Relaxed structures: LiLa2O3H

In LiLa2O3H, every Li atom was replaced by Na or Ag. Each began in the structure of LiLa2O3H, and the atoms and the lattice relaxed within its symmetry.

LiLa2O3H (Immm), relaxed in r2SCAN (VASP):
{"group": "Immm", "cell": {"a": 3.565, "b": 3.769, "c": 12.883}, "sites": [["H", "2b", 0, 0.5, 0.5], ["La", "4i", 0, 0, 0.3636], ["Li", "2a", 0, 0, 0], ["O", "2d", 0, 0.5, 0], ["O", "4i", 0, 0, 0.1766]]}

LiLa2O3H (Immm), relaxed in WC (SIESTA):
{"group": "Immm", "cell": {"a": 3.553, "b": 3.749, "c": 12.829}, "sites": [["H", "2b", 0, 0.5, 0.5], ["La", "4i", 0, 0, 0.3634], ["Li", "2a", 0, 0, 0], ["O", "2d", 0, 0.5, 0], ["O", "4i", 0, 0, 0.1757]]}

NaLa2O3H (Immm), unstable to distortion according to a learned potential, relaxed in PBEsol (Quantum ESPRESSO):
{"group": "Immm", "cell": {"a": 3.677, "b": 4.07, "c": 12.658}, "sites": [["H", "2b", 0, 0.5, 0.5], ["La", "4i", 0, 0, 0.3618], ["Na", "2a", 0, 0, 0], ["O", "2d", 0, 0.5, 0], ["O", "4i", 0, 0, 0.1834]]}

NaLa2O3H (Immm), unstable to distortion according to a learned potential, relaxed in WC (SIESTA):
{"group": "Immm", "cell": {"a": 3.676, "b": 4.051, "c": 12.732}, "sites": [["H", "2b", 0, 0.5, 0.5], ["La", "4i", 0, 0, 0.3617], ["Na", "2a", 0, 0, 0], ["O", "2d", 0, 0.5, 0], ["O", "4i", 0, 0, 0.1823]]}

AgLa2O3H (Immm), unstable to distortion according to a learned potential, relaxed in PBEsol (Quantum ESPRESSO):
{"group": "Immm", "cell": {"a": 3.571, "b": 4.175, "c": 13.282}, "sites": [["Ag", "2a", 0, 0, 0], ["H", "2b", 0, 0.5, 0.5], ["La", "4i", 0, 0, 0.3569], ["O", "2d", 0, 0.5, 0], ["O", "4i", 0, 0, 0.1901]]}

AgLa2O3H (Immm), unstable to distortion according to a learned potential, relaxed in WC (SIESTA):
{"group": "Immm", "cell": {"a": 3.573, "b": 4.184, "c": 13.333}, "sites": [["Ag", "2a", 0, 0, 0], ["H", "2b", 0, 0.5, 0.5], ["La", "4i", 0, 0, 0.3568], ["O", "2d", 0, 0.5, 0], ["O", "4i", 0, 0, 0.189]]}
